Relaxed structures: CsKAgBiBr6

Biaxial strain was applied to CsKAgBiBr6 in the (110) plane. Positive strain is tensile. The atoms and the rest of the lattice relaxed, so that the only stress is the imposed one.

CsKAgBiBr6 (F-43m), unstable to distortion according to a learned potential, relaxed in PBEsol (VASP):
{"group": "F-43m", "cell": {"a": 11.154}, "sites": [["Ag", "4b", 0, 0, 0.5], ["Bi", "4a", 0, 0, 0], ["Br", "24f", 0, 0, 0.2542], ["Cs", "4d", 0.25, 0.25, 0.75], ["K", "4c", 0.25, 0.25, 0.25]]}

CsKAgBiBr6 (F-43m), +0.75% biaxial strain in the (110) plane, relaxed in PBEsol (VASP):
{"group": "Imm2", "cell": {"a": 7.824, "b": 7.946, "c": 11.238}, "sites": [["Ag", "2a", 0, 0, 0.5001], ["Bi", "2a", 0, 0, 0], ["Br", "2a", 0, 0, 0.2532], ["Br", "2a", 0, 0, 0.7469], ["Br", "8e", 0.245, 0.2461, 0.5001], ["Cs", "2b", 0, 0.5, 0.2492], ["K", "2b", 0, 0.5, 0.7504]]}

CsKAgBiBr6 (F-43m), +1.5% biaxial strain in the (110) plane, relaxed in PBEsol (VASP):
{"group": "Imm2", "cell": {"a": 7.763, "b": 8.005, "c": 11.321}, "sites": [["Ag", "2a", 0, 0, 0.5001], ["Bi", "2a", 0, 0, 0], ["Br", "2a", 0, 0, 0.2522], ["Br", "2a", 0, 0, 0.748], ["Br", "8e", 0.2443, 0.2463, 0.5001], ["Cs", "2b", 0, 0.5, 0.2483], ["K", "2b", 0, 0.5, 0.7509]]}

CsKAgBiBr6 (F-43m), +2.25% biaxial strain in the (110) plane, relaxed in PBEsol (VASP):
{"group": "Imm2", "cell": {"a": 7.706, "b": 8.064, "c": 11.405}, "sites": [["Ag", "2a", 0, 0, 0.5002], ["Bi", "2a", 0, 0, 0.0001], ["Br", "2a", 0, 0, 0.2511], ["Br", "2a", 0, 0, 0.7492], ["Br", "8e", 0.2438, 0.2465, 0.5002], ["Cs", "2b", 0, 0.5, 0.2474], ["K", "2b", 0, 0.5, 0.7514]]}

CsKAgBiBr6 (F-43m), +2.25% biaxial strain in the (110) plane, other dimensions held, relaxed in PBEsol (VASP):
{"group": "Imm2", "cell": {"a": 7.887, "b": 8.064, "c": 11.405}, "sites": [["Ag", "2a", 0, 0, 0.5001], ["Bi", "2a", 0, 0, 0], ["Br", "2a", 0, 0, 0.2517], ["Br", "2a", 0, 0, 0.7485], ["Br", "8e", 0.2454, 0.2472, 0.5002], ["Cs", "2b", 0, 0.5, 0.2488], ["K", "2b", 0, 0.5, 0.7503]]}
